Relaxed structures: VCoPtPd

Films of VCoPtPd with (100) faces were cut to different thicknesses. Each has the bulk's composition, and bare surfaces. The in-plane lattice was held at the bulk's, and all atoms relaxed.

The (100) surface of VCoPtPd (I-4m2), 3.7 Å film, spin-polarized, relaxed in PBEsol (doubtful):
8
Lattice="3.7395 0 0 0 7.4962 0 0 0 14.8699" pbc="T T F"
Pd 1.87 7.427 6.143
Pt 0 2.153 6.402
Co 0 5.319 6.817
V 1.87 3.842 7.013
V 0 0.094 7.857
Co 1.87 1.571 8.053
Pt 1.87 5.901 8.468
Pd 0 3.678 8.727

The (100) surface of VCoPtPd (I-4m2), 5.6 Å film, spin-polarized, relaxed in PBEsol (doubtful):
12
Lattice="3.7395 0 0 0 7.4962 0 0 0 16.7398" pbc="T T F"
Pd 1.87 7.468 6.44
Pt 0 1.896 6.542
V 1.87 3.729 6.57
Co 0 5.618 6.639
Co 1.87 1.909 8.37
Pd 0 3.761 8.37
Pt 1.87 5.642 8.37
V 0 7.489 8.37
Co 0 5.618 10.101
Pt 0 1.896 10.198
V 1.87 3.729 10.17
Pd 1.87 7.468 10.299

The (100) surface of VCoPtPd (I-4m2), 7.5 Å film, spin-polarized, relaxed in PBEsol (doubtful):
16
Lattice="3.7395 0 0 0 7.4962 0 0 0 18.6097" pbc="T T F"
Pd 1.87 7.451 6.421
Pt 0 1.933 6.529
V 1.87 3.757 6.63
Co 0 5.544 6.646
V 0 7.494 8.231
Co 1.87 1.912 8.317
Pd 0 3.766 8.431
Pt 1.87 5.624 8.389
Pd 1.87 0.018 10.179
Pt 0 1.876 10.221
Co 0 5.66 10.293
V 1.87 3.746 10.379
V 0 0.009 11.98
Co 1.87 1.796 11.964
Pt 1.87 5.682 12.081
Pd 0 3.703 12.189

The (100) surface of VCoPtPd (I-4m2), 9.3 Å film, spin-polarized, relaxed in PBEsol (doubtful):
20
Lattice="3.7395 0 0 0 7.4962 0 0 0 20.4796" pbc="T T F"
Pd 1.87 7.445 6.425
Pt 0 1.916 6.539
V 1.87 3.773 6.601
Co 0 5.553 6.65
Co 1.87 1.903 8.339
V 0 7.493 8.277
Pd 0 3.753 8.417
Pt 1.87 5.632 8.397
Pd 1.87 0.02 10.24
Pt 0 1.858 10.24
V 1.87 3.718 10.24
Co 0 5.676 10.24
Co 1.87 1.903 12.14
Pd 0 3.753 12.063
Pt 1.87 5.632 12.083
V 0 7.493 12.202
Co 0 5.553 13.83
Pt 0 1.916 13.941
V 1.87 3.773 13.878
Pd 1.87 7.445 14.054
